MgPt2Ni (Cmmm)

The starting structure is a calculated one from the Alexandria database (agm003182655).

The geometry is from r2SCAN (our DFT code, 500 eV cutoff) under symmetry constraints. Values from the hybrid HSE06 (our DFT code), PBEsol (our DFT code) and the machine-learned potential MACE-MPA-0 follow a separate relaxation.

Computing times, on virtual CPUs of a shared AMD EPYC server
Method | k-points | One run
r2SCAN (our DFT code) | 8×8×13 | 68 s on 1 CPU
r2SCAN (VASP) | 8×8×13 | not given
PBEsol (our DFT code) | 8×8×13 | 62 s on 1 CPU
r2SCAN+SOC (VASP) | 8×8×13 | not given
r2SCAN+rVV10 (VASP) | 8×8×13 | not given
mBEEF (VASP) | 8×8×13 | not given
HSE06 (our DFT code) | 7×7×11 | 53 s on 6 CPUs
MACE-MPA-0 | n/a | under 1 s on 1 CPU
PBEsol+DMFT (w2dynamics) | 14×10×10 | not given
One run is the wall time to compute the 4-atom cell from scratch, at fixed geometry with those k-points, plus any analysis of its bands, orbitals and charges, which differs between methods. DMFT's k-points and times are for primitive cells, which can have fewer atoms, and one run covers its bands and all the iterations of its loop.

r2SCAN tends to overstate a metal's moments. The Fermi velocity is from interpolated bands, which at times puts it 10 to 20% too low. HSE06 tends to make a metal's bands too wide and its moments too large, so a GGA is often nearer to measurement. The density of states is a broadened average over interpolated bands, and can be 20% or more from the value at the Fermi level itself. The spins were started parallel, and another order may lie lower.

The crystal is orthorhombic (Cmmm). Its primitive cell in extended XYZ format, in Å:
4
Lattice="-3.5797 2.7942 0 3.5797 2.7942 0 0 0 -2.8211" pbc="T T T"
Mg 0 0 0
Ni 0 2.794 0
Pt 1.79 1.397 -1.411
Pt -1.79 1.397 -1.411

Property | r2SCAN | HSE06 | PBEsol | MACE-MPA-0
Formation energy (eV/atom) | −0.501 | −0.657 | −0.442 | −0.473
Spin moment per atom (μB) | 0.28 | 0.38 | 0.01 | n/a
Volume per atom (Å³) | 14.11 | 14.42 | 13.84 | 14.41
Bulk modulus (GPa) | n/a | 161 | 189 | 160
Density of states at E_F (states/eV per atom) | 0.62 | 0.24 | 0.99 | n/a
Shear modulus (GPa) | n/a | n/a | 81 | 71
Debye temperature from elasticity (K) | n/a | n/a | 332 | 313
Highest phonon at Γ (cm⁻¹) | 328 | 313 | 340 | 304
Mean Fermi velocity (10⁵ m/s) | 4.7 | n/a | 3.6 | n/a

It has no band gap in r2SCAN, and the states at the Fermi level are mainly Ni d and Pt d. It has none in HSE06 either. The force field EAM has no result, as it relaxes the parent to another structure. Dynamical mean-field theory (PBEsol+DMFT in w2dynamics; U = 8.5 eV and J = 0.93 eV on Ni d) describes the paramagnet at 600 K. Such results depend on U and J. The paramagnet is a Fermi liquid. It has a mass enhancement of 1.7 and no large unscreened d moment.

At 0 K, r2SCAN finds no imaginary vibration at the zone centre.